Relaxed structures: Ti2WNi

Films of Ti2WNi with (110) faces were cut to different thicknesses. Each has the bulk's composition, and bare surfaces. The in-plane lattice was held at the bulk's, and all atoms relaxed.

Ti2WNi (P4/mmm), relaxed in r2SCAN+rVV10:
{"group": "P4/mmm", "cell": {"a": 3.105, "c": 6.045}, "sites": [["Ni", "1d", 0.5, 0.5, 0.5], ["Ti", "2g", 0, 0, 0.2548], ["W", "1c", 0.5, 0.5, 0]]}

The (110) surface of Ti2WNi (P4/mmm), 4.4 Å film, relaxed in r2SCAN:
8
Lattice="6.0656 0 0 0 4.4027 0 0 0 15.1889" pbc="T T F"
Ti 1.502 2.201 6.52
Ti 4.563 2.201 6.52
W 0 0 6.596
Ni 3.033 0 6.801
Ni 3.033 2.201 8.387
W 0 2.201 8.593
Ti 1.502 0 8.669
Ti 4.563 0 8.669

The (110) surface of Ti2WNi (P4/mmm), 4.4 Å film, relaxed in PBEsol:
8
Lattice="6.005 0 0 0 4.3778 0 0 0 15.1889" pbc="T T F"
Ti 1.492 2.189 6.513
Ti 4.513 2.189 6.513
W 0 0 6.616
Ni 3.003 0 6.8
Ni 3.003 2.189 8.389
W 0 2.189 8.573
Ti 1.492 0 8.676
Ti 4.513 0 8.676

The (110) surface of Ti2WNi (P4/mmm), 4.4 Å film, relaxed in r2SCAN+rVV10:
8
Lattice="6.0454 0 0 0 4.3906 0 0 0 15.1889" pbc="T T F"
Ti 1.503 2.195 6.511
Ti 4.542 2.195 6.511
W 0 0 6.605
Ni 3.023 0 6.8
Ni 3.023 2.195 8.389
W 0 2.195 8.584
Ti 1.503 0 8.678
Ti 4.542 0 8.678

The (110) surface of Ti2WNi (P4/mmm), 6.6 Å film, relaxed in r2SCAN:
12
Lattice="6.0656 0 0 0 4.4027 0 0 0 17.3777" pbc="T T F"
W 0 0 6.504
Ti 1.522 2.201 6.545
Ti 4.544 2.201 6.545
Ni 3.033 0 6.698
Ti 1.531 0 8.689
Ti 4.534 0 8.689
W 0 2.201 8.689
Ni 3.033 2.201 8.689
Ni 3.033 0 10.679
Ti 1.522 2.201 10.833
Ti 4.544 2.201 10.833
W 0 0 10.873

The (110) surface of Ti2WNi (P4/mmm), 6.6 Å film, relaxed in PBEsol:
12
Lattice="6.005 0 0 0 4.3778 0 0 0 17.3777" pbc="T T F"
W 0 0 6.534
Ti 1.508 2.189 6.547
Ti 4.497 2.189 6.547
Ni 3.003 0 6.701
Ti 1.521 0 8.689
Ti 4.484 0 8.689
W 0 2.189 8.689
Ni 3.003 2.189 8.689
Ni 3.003 0 10.677
W 0 0 10.844
Ti 1.508 2.189 10.83
Ti 4.497 2.189 10.83

The (110) surface of Ti2WNi (P4/mmm), 6.6 Å film, relaxed in r2SCAN+rVV10:
12
Lattice="6.0454 0 0 0 4.3906 0 0 0 17.3777" pbc="T T F"
W 0 0 6.509
Ti 1.52 2.195 6.541
Ti 4.525 2.195 6.541
Ni 3.023 0 6.703
Ti 1.529 0 8.689
Ti 4.516 0 8.689
W 0 2.195 8.689
Ni 3.023 2.195 8.689
Ni 3.023 0 10.675
Ti 1.52 2.195 10.837
Ti 4.525 2.195 10.837
W 0 0 10.869

The (110) surface of Ti2WNi (P4/mmm), 8.8 Å film, relaxed in r2SCAN:
16
Lattice="6.0656 0 0 0 4.4027 0 0 0 19.5666" pbc="T T F"
Ti 1.515 2.201 6.533
Ti 4.551 2.201 6.533
W 0 0 6.562
Ni 3.033 0 6.718
Ni 3.033 2.201 8.614
Ti 1.553 0 8.688
Ti 4.512 0 8.688
W 0 2.201 8.679
W 0 0 10.887
Ti 1.553 2.201 10.879
Ti 4.512 2.201 10.879
Ni 3.033 0 10.953
Ni 3.033 2.201 12.848
Ti 1.515 0 13.034
Ti 4.551 0 13.034
W 0 2.201 13.004

The (110) surface of Ti2WNi (P4/mmm), 8.8 Å film, relaxed in PBEsol:
16
Lattice="6.005 0 0 0 4.3778 0 0 0 19.5666" pbc="T T F"
Ti 1.5 2.189 6.54
Ti 4.505 2.189 6.54
W 0 0 6.586
Ni 3.003 0 6.726
Ni 3.003 2.189 8.615
Ti 1.538 0 8.697
Ti 4.467 0 8.697
W 0 2.189 8.683
W 0 0 10.883
Ti 1.538 2.189 10.87
Ti 4.467 2.189 10.87
Ni 3.003 0 10.952
Ni 3.003 2.189 12.841
Ti 1.5 0 13.026
Ti 4.505 0 13.026
W 0 2.189 12.98

The (110) surface of Ti2WNi (P4/mmm), 8.8 Å film, relaxed in r2SCAN+rVV10:
16
Lattice="6.0454 0 0 0 4.3906 0 0 0 19.5666" pbc="T T F"
Ti 1.512 2.195 6.532
Ti 4.533 2.195 6.532
W 0 0 6.565
Ni 3.023 0 6.723
Ni 3.023 2.195 8.62
Ti 1.55 0 8.692
Ti 4.496 0 8.692
W 0 2.195 8.68
W 0 0 10.886
Ni 3.023 0 10.946
Ti 1.55 2.195 10.875
Ti 4.496 2.195 10.875
Ni 3.023 2.195 12.844
Ti 1.512 0 13.035
Ti 4.533 0 13.035
W 0 2.195 13.002

The (110) surface of Ti2WNi (P4/mmm), 10.9 Å film, relaxed in r2SCAN:
20
Lattice="6.0656 0 0 0 4.4027 0 0 0 21.7554" pbc="T T F"
Ti 1.515 2.201 6.516
Ti 4.551 2.201 6.516
W 0 0 6.562
Ni 3.033 0 6.711
Ni 3.033 2.201 8.621
Ti 1.543 0 8.691
Ti 4.523 0 8.691
W 0 2.201 8.676
W 0 0 10.878
Ni 3.033 0 10.878
Ti 1.557 2.201 10.878
Ti 4.508 2.201 10.878
Ti 1.543 0 13.065
Ti 4.523 0 13.065
W 0 2.201 13.08
Ni 3.033 2.201 13.134
Ni 3.033 0 15.044
W 0 0 15.194
Ti 1.515 2.201 15.24
Ti 4.551 2.201 15.24

The (110) surface of Ti2WNi (P4/mmm), 10.9 Å film, relaxed in PBEsol:
20
Lattice="6.005 0 0 0 4.3778 0 0 0 21.7554" pbc="T T F"
Ti 1.501 2.189 6.531
Ti 4.504 2.189 6.531
W 0 0 6.589
Ni 3.003 0 6.727
Ni 3.003 2.189 8.627
Ti 1.527 0 8.704
Ti 4.478 0 8.704
W 0 2.189 8.685
W 0 0 10.878
Ni 3.003 0 10.878
Ti 1.543 2.189 10.878
Ti 4.462 2.189 10.878
Ti 1.527 0 13.051
Ti 4.478 0 13.051
W 0 2.189 13.07
Ni 3.003 2.189 13.129
Ni 3.003 0 15.028
W 0 0 15.166
Ti 1.501 2.189 15.224
Ti 4.504 2.189 15.224

The (110) surface of Ti2WNi (P4/mmm), 10.9 Å film, relaxed in r2SCAN+rVV10:
20
Lattice="6.0454 0 0 0 4.3906 0 0 0 21.7554" pbc="T T F"
Ti 1.513 2.195 6.518
Ti 4.533 2.195 6.518
W 0 0 6.566
Ni 3.023 0 6.719
Ni 3.023 2.195 8.629
Ti 1.54 0 8.697
Ti 4.506 0 8.697
W 0 2.195 8.68
W 0 0 10.878
Ni 3.023 0 10.878
Ti 1.555 2.195 10.878
Ti 4.491 2.195 10.878
Ti 1.54 0 13.059
Ti 4.506 0 13.059
W 0 2.195 13.076
Ni 3.023 2.195 13.126
Ni 3.023 0 15.036
W 0 0 15.189
Ti 1.513 2.195 15.238
Ti 4.533 2.195 15.238
